Tetragonal Hf2RuPd from first principles

This crystal was derived from Hf2RuRh (P4/mmm) by replacing Rh by Pd.

Method
The geometry is from PBEsol (our DFT code, 420 eV cutoff) under symmetry constraints. Values from the machine-learned potential PET-OMat-S follow a separate relaxation.

Computing times, on virtual CPUs of a shared Intel Xeon server
Method | k-points | One run
PBEsol (our DFT code) | 13×13×6 | 60 s on 1 CPU
r2SCAN (our DFT code) | 13×13×6 | 87 s on 1 CPU
MS-PBEl (VASP) | 13×13×6 | not given
HSE06 (our DFT code) | 11×11×5 | 66 s on 6 CPUs
PET-OMat-S | n/a | under 1 s on 1 CPU
One run is the wall time to compute the 4-atom cell from scratch, at fixed geometry with those k-points, plus any analysis of its bands, orbitals and charges, which differs between methods.

The plasma energy is the unscreened one, from the bands' slopes on the Fermi surface, which was sampled on a fine grid of its own, and not on the k-mesh. It is not the plasmon's energy, which is shifted by transitions between bands. Among metals that have been measured, Drude fits to optical data mostly come within 10% of such values for simple and noble metals. They are up to about 40% lower for transition metals and their compounds, and lower still for strongly correlated ones. The mean over directions is a root mean square. Spin-orbit coupling can matter with Hf: in tests on metals with 5d elements, it lowered the plasma energy by 5% typically and 17% at most. The product ρλ of resistivity and mean free path follows from the Fermi surface alone, which was sampled on a fine grid of its own, and not on the k-mesh. It assumes one mean free path λ for all electrons, and gives neither ρ nor λ by itself. The smaller it is, the less resistivity a thin film's or wire's surfaces add. As a guide to real films it is rough: among metals that have been measured, fits to resistivity against thickness match it for some, and are larger for most, at times tenfold. The mean over directions is a harmonic one, and can be far from the value in any one direction: here the values in the basal plane and along c differ by a factor of up to 1.5. Spin-orbit coupling can matter with Hf: in tests on W and Pt, it raised ρλ by 10 to 25%.

Structure
The crystal is tetragonal (P4/mmm). Its primitive cell in POSCAR format:
Hf2RuPd
1.0
3.202 0 0
0 3.202 0
0 0 6.6817
Ru Pd Hf
1 1 2
Direct
0.5 0.5 0
0.5 0.5 0.5
0 0 0.2416
0 0 0.7584

Properties
Property | Method and value
Formation energy (eV/atom) | PBEsol gives −0.672, PET-OMat-S gives −0.691
Volume per atom (Å³) | PBEsol gives 17.13, PET-OMat-S gives 17.73
Drude plasma energy (mean over directions), in eV | PBEsol gives 5.53
Resistivity times mean free path, ρλ (mean over directions), in 10⁻¹⁶ Ω m² | PBEsol gives 9.14

It has no band gap in PBEsol. It has none in HSE06 either.

Stability
At 0 K, PBEsol finds an imaginary vibration in a supercell of 128 atoms, which may only come from too few k-points.